Relaxed structures: La2AgCu

Films of La2AgCu with (100) faces were cut to different thicknesses. Each has the bulk's composition, and bare surfaces. Indices refer to the conventional cell of the ordered crystal (Pmn21). The in-plane lattice was held at the bulk's, and all atoms relaxed.

La2AgCu (Pmn21), relaxed in PBEsol:
{"group": "Pmn2_1", "cell": {"a": 4.677, "b": 7.481, "c": 5.835}, "sites": [["Ag", "2a", 0, 0.7127, 0.25], ["Cu", "2a", 0, 0.2138, 0.5079], ["La", "2a", 0, 0.0709, 0.006], ["La", "2a", 0, 0.5731, 0.7542]]}

The (100) surface of La2AgCu (Pmn21), 4.7 Å film, relaxed in r2SCAN:
8
Lattice="7.7295 0 0 0 5.7807 0 0 0 15.3436" pbc="T T F"
La 3.428 1.56 6.445
La 7.217 2.858 6.52
Ag 2.243 4.516 6.528
Cu 6.058 5.623 6.871
Cu 1.671 2.733 8.472
Ag 5.486 1.625 8.816
La 0.512 5.748 8.824
La 4.301 4.45 8.899

The (100) surface of La2AgCu (Pmn21), 4.7 Å film, relaxed in PBEsol:
8
Lattice="7.485 0 0 0 5.8324 0 0 0 15.3436" pbc="T T F"
La 3.286 1.55 6.493
Ag 2.205 4.527 6.525
La 6.956 2.905 6.567
Cu 5.883 5.704 6.839
Cu 1.602 2.788 8.504
Ag 5.28 1.611 8.819
La 0.529 5.821 8.777
La 4.199 4.466 8.851

The (100) surface of La2AgCu (Pmn21), 7.0 Å film, relaxed in r2SCAN:
12
Lattice="7.7295 0 0 0 5.7807 0 0 0 17.6872" pbc="T T F"
La 3.384 1.529 6.478
Ag 2.215 4.415 6.516
La 7.242 2.858 6.562
Cu 6.069 5.763 6.708
Ag 5.422 1.599 8.844
Cu 1.583 2.741 8.844
La 4.352 4.459 8.844
La 0.509 5.739 8.844
Cu 6.069 5.763 10.979
La 7.242 2.858 11.125
La 3.384 1.529 11.21
Ag 2.215 4.415 11.171

The (100) surface of La2AgCu (Pmn21), 7.0 Å film, relaxed in PBEsol:
12
Lattice="7.485 0 0 0 5.8324 0 0 0 17.6872" pbc="T T F"
La 3.228 1.53 6.543
Ag 2.168 4.441 6.544
La 6.985 2.902 6.627
Cu 5.89 5.824 6.728
Ag 5.238 1.595 8.844
Cu 1.553 2.782 8.844
La 4.253 4.489 8.844
La 0.526 5.8 8.844
Cu 5.89 5.824 10.959
La 3.228 1.53 11.144
La 6.985 2.902 11.06
Ag 2.168 4.441 11.143

The (100) surface of La2AgCu (Pmn21), 9.4 Å film, relaxed in r2SCAN:
16
Lattice="7.7295 0 0 0 5.7807 0 0 0 20.0307" pbc="T T F"
La 3.453 1.5 6.449
La 7.249 2.887 6.503
Ag 2.267 4.4 6.509
Cu 6.111 5.757 6.688
Cu 1.656 2.829 8.739
Ag 5.523 1.551 8.848
La 4.4 4.447 8.84
La 0.517 5.742 8.819
La 3.329 1.557 11.191
La 7.212 2.852 11.212
Ag 2.206 4.441 11.183
Cu 6.074 5.719 11.292
Cu 1.618 2.867 13.342
Ag 5.462 1.51 13.521
La 0.481 5.778 13.527
La 4.277 4.39 13.582

The (100) surface of La2AgCu (Pmn21), 9.4 Å film, relaxed in PBEsol:
16
Lattice="7.485 0 0 0 5.8324 0 0 0 20.0307" pbc="T T F"
La 3.27 1.517 6.559
La 6.985 2.914 6.611
Ag 2.194 4.442 6.562
Cu 5.923 5.811 6.739
Cu 1.591 2.869 8.78
Ag 5.315 1.543 8.873
La 4.278 4.47 8.851
La 0.514 5.807 8.852
La 3.207 1.554 11.179
La 6.971 2.891 11.179
Ag 2.17 4.459 11.158
Cu 5.894 5.785 11.251
Cu 1.562 2.895 13.292
La 0.5 5.83 13.419
Ag 5.291 1.525 13.469
La 4.215 4.433 13.471
